Relaxed structures: WNi7

A uniaxial stress strained WNi7 along [1-100]. Positive strain is tensile. The atoms and the rest of the lattice relaxed, so that the only stress is the imposed one.

WNi7 (P-6m2), relaxed in r2SCAN (VASP):
{"group": "P-6m2", "cell": {"a": 5.012, "c": 4.066}, "sites": [["Ni", "1d", "1/3", "2/3", 0.5], ["Ni", "3j", 0.0025, 0.5013, 0], ["Ni", "3k", 0.3395, 0.1698, 0.5], ["W", "1a", 0, 0, 0]]}

WNi7 (P-6m2), relaxed in SOGGA11 (VASP):
{"group": "P-6m2", "cell": {"a": 5.169, "c": 4.196}, "sites": [["Ni", "1d", "1/3", "2/3", 0.5], ["Ni", "3j", 0.002, 0.501, 0], ["Ni", "3k", 0.3351, 0.1676, 0.5], ["W", "1a", 0, 0, 0]]}

WNi7 (P-6m2), -3% uniaxial strain along [1-100], relaxed in r2SCAN (VASP):
{"group": "Amm2", "cell": {"a": 4.086, "b": 5.089, "c": 8.42}, "sites": [["Ni", "2a", 0, 0, 0.5012], ["Ni", "2b", 0.5, 0, 0.3298], ["Ni", "2b", 0.5, 0, 0.8282], ["Ni", "4d", 0, 0.2488, 0.2533], ["Ni", "4e", 0.5, 0.2446, 0.5822], ["W", "2a", 0, 0, 0.0031]]}

WNi7 (P-6m2), -3% uniaxial strain along [1-100], relaxed in PBEsol (VASP):
{"group": "Amm2", "cell": {"a": 4.074, "b": 5.071, "c": 8.394}, "sites": [["Ni", "2a", 0, 0, 0.5012], ["Ni", "2b", 0.5, 0, 0.3302], ["Ni", "2b", 0.5, 0, 0.8285], ["Ni", "4d", 0, 0.2487, 0.2531], ["Ni", "4e", 0.5, 0.2449, 0.5823], ["W", "2a", 0, 0, 0.0028]]}

WNi7 (P-6m2), -3% uniaxial strain along [1-100], relaxed in SOGGA11 (VASP):
{"group": "Amm2", "cell": {"a": 4.217, "b": 5.242, "c": 8.684}, "sites": [["Ni", "2a", 0, 0, 0.5015], ["Ni", "2b", 0.5, 0, 0.3307], ["Ni", "2b", 0.5, 0, 0.8299], ["Ni", "4d", 0, 0.2487, 0.2529], ["Ni", "4e", 0.5, 0.2486, 0.5815], ["W", "2a", 0, 0, 0.0024]]}

WNi7 (P-6m2), -1.5% uniaxial strain along [1-100], relaxed in r2SCAN (VASP):
{"group": "Amm2", "cell": {"a": 4.077, "b": 5.046, "c": 8.55}, "sites": [["Ni", "2a", 0, 0, 0.4999], ["Ni", "2b", 0.5, 0, 0.3317], ["Ni", "2b", 0.5, 0, 0.8293], ["Ni", "4d", 0, 0.2484, 0.2518], ["Ni", "4e", 0.5, 0.2451, 0.5837], ["W", "2a", 0, 0, 0.0014]]}

WNi7 (P-6m2), -1.5% uniaxial strain along [1-100], relaxed in PBEsol (VASP):
{"group": "Amm2", "cell": {"a": 4.065, "b": 5.03, "c": 8.524}, "sites": [["Ni", "2a", 0, 0, 0.4999], ["Ni", "2b", 0.5, 0, 0.3319], ["Ni", "2b", 0.5, 0, 0.8295], ["Ni", "4d", 0, 0.2484, 0.2517], ["Ni", "4e", 0.5, 0.2453, 0.5837], ["W", "2a", 0, 0, 0.0013]]}

WNi7 (P-6m2), -1.5% uniaxial strain along [1-100], relaxed in SOGGA11 (VASP):
{"group": "Amm2", "cell": {"a": 4.208, "b": 5.203, "c": 8.818}, "sites": [["Ni", "2a", 0, 0, 0.5003], ["Ni", "2b", 0.5, 0, 0.332], ["Ni", "2b", 0.5, 0, 0.8311], ["Ni", "4d", 0, 0.2486, 0.2517], ["Ni", "4e", 0.5, 0.2487, 0.5827], ["W", "2a", 0, 0, 0.0011]]}

WNi7 (P-6m2), +1.5% uniaxial strain along [1-100], relaxed in r2SCAN (VASP):
{"group": "Amm2", "cell": {"a": 4.052, "b": 4.983, "c": 8.81}, "sites": [["Ni", "2a", 0, 0, 0.5023], ["Ni", "2b", 0.5, 0, 0.169], ["Ni", "2b", 0.5, 0, 0.6652], ["Ni", "4d", 0, 0.2478, 0.7504], ["Ni", "4e", 0.5, 0.2456, 0.4141], ["W", "2a", 0, 0, 0.0012]]}

WNi7 (P-6m2), +1.5% uniaxial strain along [1-100], relaxed in PBEsol (VASP):
{"group": "Amm2", "cell": {"a": 4.04, "b": 4.968, "c": 8.784}, "sites": [["Ni", "2a", 0, 0, 0.5022], ["Ni", "2b", 0.5, 0, 0.1689], ["Ni", "2b", 0.5, 0, 0.6653], ["Ni", "4d", 0, 0.2479, 0.7503], ["Ni", "4e", 0.5, 0.2457, 0.4142], ["W", "2a", 0, 0, 0.0011]]}

WNi7 (P-6m2), +1.5% uniaxial strain along [1-100], relaxed in SOGGA11 (VASP):
{"group": "Amm2", "cell": {"a": 4.181, "b": 5.141, "c": 9.087}, "sites": [["Ni", "2a", 0, 0, 0.502], ["Ni", "2b", 0.5, 0, 0.1666], ["Ni", "2b", 0.5, 0, 0.6656], ["Ni", "4d", 0, 0.2484, 0.7504], ["Ni", "4e", 0.5, 0.2486, 0.4154], ["W", "2a", 0, 0, 0.0009]]}

WNi7 (P-6m2), +3% uniaxial strain along [1-100], relaxed in r2SCAN (VASP):
{"group": "Amm2", "cell": {"a": 4.037, "b": 4.959, "c": 8.941}, "sites": [["Ni", "2a", 0, 0, 0.5031], ["Ni", "2b", 0.5, 0, 0.1683], ["Ni", "2b", 0.5, 0, 0.6639], ["Ni", "4d", 0, 0.2476, 0.7513], ["Ni", "4e", 0.5, 0.2457, 0.4132], ["W", "2a", 0, 0, 0.0024]]}

WNi7 (P-6m2), +3% uniaxial strain along [1-100], relaxed in PBEsol (VASP):
{"group": "Amm2", "cell": {"a": 4.024, "b": 4.945, "c": 8.913}, "sites": [["Ni", "2a", 0, 0, 0.503], ["Ni", "2b", 0.5, 0, 0.1683], ["Ni", "2b", 0.5, 0, 0.6641], ["Ni", "4d", 0, 0.2477, 0.7512], ["Ni", "4e", 0.5, 0.2458, 0.4133], ["W", "2a", 0, 0, 0.0022]]}

WNi7 (P-6m2), +3% uniaxial strain along [1-100], relaxed in SOGGA11 (VASP):
{"group": "Amm2", "cell": {"a": 4.164, "b": 5.119, "c": 9.221}, "sites": [["Ni", "2a", 0, 0, 0.5026], ["Ni", "2b", 0.5, 0, 0.1658], ["Ni", "2b", 0.5, 0, 0.6646], ["Ni", "4d", 0, 0.2482, 0.7511], ["Ni", "4e", 0.5, 0.2487, 0.4148], ["W", "2a", 0, 0, 0.0018]]}

WNi7 (P-6m2), +3% uniaxial strain along [1-100], other dimensions held, relaxed in r2SCAN (VASP):
{"group": "Amm2", "cell": {"a": 4.066, "b": 5.012, "c": 8.941}, "sites": [["Ni", "2a", 0, 0, 0.5028], ["Ni", "2b", 0.5, 0, 0.1683], ["Ni", "2b", 0.5, 0, 0.6646], ["Ni", "4d", 0, 0.2476, 0.7508], ["Ni", "4e", 0.5, 0.246, 0.4139], ["W", "2a", 0, 0, 0.0017]]}

WNi7 (P-6m2), +3% uniaxial strain along [1-100], other dimensions held, relaxed in PBEsol (VASP):
{"group": "Amm2", "cell": {"a": 4.053, "b": 4.996, "c": 8.913}, "sites": [["Ni", "2a", 0, 0, 0.5027], ["Ni", "2b", 0.5, 0, 0.1683], ["Ni", "2b", 0.5, 0, 0.6648], ["Ni", "4d", 0, 0.2477, 0.7507], ["Ni", "4e", 0.5, 0.2461, 0.414], ["W", "2a", 0, 0, 0.0016]]}

WNi7 (P-6m2), +3% uniaxial strain along [1-100], other dimensions held, relaxed in SOGGA11 (VASP):
{"group": "Amm2", "cell": {"a": 4.196, "b": 5.169, "c": 9.221}, "sites": [["Ni", "2a", 0, 0, 0.5022], ["Ni", "2b", 0.5, 0, 0.1659], ["Ni", "2b", 0.5, 0, 0.6652], ["Ni", "4d", 0, 0.2483, 0.7507], ["Ni", "4e", 0.5, 0.2491, 0.4153], ["W", "2a", 0, 0, 0.0013]]}
